Relaxed structures: TiMoRuAu

In TiMoRuAu at 2 GPa, every Ti atom was replaced by Al, Co, Zr or Nb. Each began in the structure of TiMoRuAu, and the atoms and the lattice relaxed at 2 GPa within its symmetry.

TiMoRuAu (F-43m), at 2 GPa, relaxed in PBE (VASP):
{"group": "F-43m", "cell": {"a": 6.331}, "sites": [["Au", "4c", 0.25, 0.25, 0.25], ["Mo", "4a", 0, 0, 0], ["Ru", "4d", 0.25, 0.25, 0.75], ["Ti", "4b", 0, 0, 0.5]]}

TiMoRuAu (F-43m), at 2 GPa, relaxed in PBEsol (GPAW):
{"group": "F-43m", "cell": {"a": 6.266}, "sites": [["Au", "4c", 0.25, 0.25, 0.25], ["Mo", "4a", 0, 0, 0], ["Ru", "4d", 0.25, 0.25, 0.75], ["Ti", "4b", 0, 0, 0.5]]}

AlMoRuAu (F-43m), at 2 GPa, relaxed in PBE (VASP):
{"group": "F-43m", "cell": {"a": 6.279}, "sites": [["Al", "4b", 0, 0, 0.5], ["Au", "4c", 0.25, 0.25, 0.25], ["Mo", "4a", 0, 0, 0], ["Ru", "4d", 0.25, 0.25, 0.75]]}

CoMoRuAu (F-43m), at 2 GPa, spin-polarized, relaxed in PBE (VASP):
{"group": "F-43m", "cell": {"a": 6.178}, "sites": [["Au", "4c", 0.25, 0.25, 0.25], ["Co", "4b", 0, 0, 0.5], ["Mo", "4a", 0, 0, 0], ["Ru", "4d", 0.25, 0.25, 0.75]]}

ZrMoRuAu (F-43m), at 2 GPa, relaxed in PBE (VASP):
{"group": "F-43m", "cell": {"a": 6.503}, "sites": [["Au", "4c", 0.25, 0.25, 0.25], ["Mo", "4a", 0, 0, 0], ["Ru", "4d", 0.25, 0.25, 0.75], ["Zr", "4b", 0, 0, 0.5]]}

NbMoRuAu (F-43m), at 2 GPa, relaxed in PBE (VASP):
{"group": "F-43m", "cell": {"a": 6.4}, "sites": [["Au", "4c", 0.25, 0.25, 0.25], ["Mo", "4a", 0, 0, 0], ["Nb", "4b", 0, 0, 0.5], ["Ru", "4d", 0.25, 0.25, 0.75]]}

NbMoRuAu (F-43m), at 2 GPa, relaxed in PBEsol (GPAW):
{"group": "F-43m", "cell": {"a": 6.336}, "sites": [["Au", "4c", 0.25, 0.25, 0.25], ["Mo", "4a", 0, 0, 0], ["Nb", "4b", 0, 0, 0.5], ["Ru", "4d", 0.25, 0.25, 0.75]]}
